Relaxed structures: TiWO5

The amount of F in TiWO5 was varied, by putting it in place of one O atom (next to 1 Ti and 1 W) in cells of 28 and 14 atoms. In each cell the atoms and the lattice relaxed.

F substituting for O (next to 1 Ti and 1 W) in TiWO5 (Pmn21), 5% F, relaxed in r2SCAN:
28
Lattice="-3.8093 3.7757 0.0057 -3.8093 -3.7757 -0.0057 3.8093 0.0191 12.7079" pbc="T T T"
Ti -3.701 -0.174 1.801
Ti -0.109 -0.174 1.801
O -3.787 -1.882 1.897
O -3.832 1.894 1.902
O -5.714 -0.002 2.398
O -1.905 0.016 2.443
W -5.714 0.029 4.225
O -3.802 0.017 4.17
O -0.007 0.017 4.17
O -1.905 -1.891 4.454
W -1.905 0.031 4.531
O -1.905 1.934 4.459
F -5.714 0.013 6.281
O -1.905 0.029 6.295
O -1.905 -1.877 8.162
O -1.905 1.914 8.173
Ti -1.905 0.212 8.265
Ti 1.905 0.206 8.284
O -3.802 0.026 8.8
O -0.008 0.026 8.8
O 1.905 0.016 10.423
O -1.905 -0.008 10.505
O 0.011 -1.894 10.776
W -3.811 -0.036 10.798
W 0.002 -0.036 10.798
O -0.011 1.882 10.782
O 0.096 -0.001 12.614
O 3.713 -0.001 12.614

F substituting for O (next to 1 Ti and 1 W) in TiWO5 (Pmn21), 5% F, relaxed in PBEsol:
28
Lattice="-3.8106 3.773 0.0059 -3.8106 -3.773 -0.0059 3.8106 0.0201 12.665" pbc="T T T"
Ti -3.708 -0.172 1.801
Ti -0.102 -0.172 1.801
O -3.789 -1.885 1.895
O -3.833 1.888 1.901
O -5.716 -0.004 2.376
O -1.905 0.015 2.436
W -5.716 0.021 4.211
O -3.805 0.013 4.157
O -0.006 0.013 4.157
O -1.905 -1.892 4.436
O -1.905 1.928 4.439
W -1.905 0.022 4.503
F -5.716 0.009 6.26
O -1.905 0.029 6.277
O -1.905 -1.878 8.138
O -1.905 1.91 8.15
Ti -1.905 0.202 8.233
Ti 1.905 0.196 8.262
O -3.802 0.02 8.763
O -0.008 0.02 8.763
O 1.905 0.026 10.388
O -1.905 0.002 10.479
O 0.011 -1.883 10.738
O -0.011 1.89 10.744
W -3.812 -0.005 10.757
W 0.001 -0.005 10.757
O 0.096 -0.003 12.577
O 3.714 -0.003 12.577

F substituting for O (next to 1 Ti and 1 W) in TiWO5 (Pmn21), 10% F, relaxed in r2SCAN (doubtful):
14
Lattice="3.8151 0 0 0 3.7639 0.0099 0 0.0324 12.7884" pbc="T T T"
Ti 0 3.598 1.761
O 0 1.885 1.922
O 1.908 0.008 2.43
O 0 0.029 4.256
W 1.908 0.043 4.319
O 1.908 1.911 4.558
F 1.908 0.017 6.379
O 1.908 1.907 8.244
Ti 1.908 0.212 8.332
O 0 0.029 8.854
O 1.908 3.779 10.524
W 0 3.754 10.849
O 0 1.887 10.853
O 0 3.766 12.691

F substituting for O (next to 1 Ti and 1 W) in TiWO5 (Pmn21), 10% F, relaxed in PBEsol:
14
Lattice="3.8158 0 0 0 3.7613 0.0099 0 0.0325 12.7432" pbc="T T T"
Ti 0 3.601 1.761
O 0 1.882 1.919
O 1.908 0.01 2.414
O 0 0.026 4.239
W 1.908 0.033 4.303
O 1.908 1.908 4.539
F 1.908 0.017 6.356
O 1.908 1.906 8.22
Ti 1.908 0.206 8.31
O 0 0.025 8.813
O 1.908 3.781 10.488
O 0 1.889 10.812
W 0 3.765 10.806
O 0 3.763 12.652
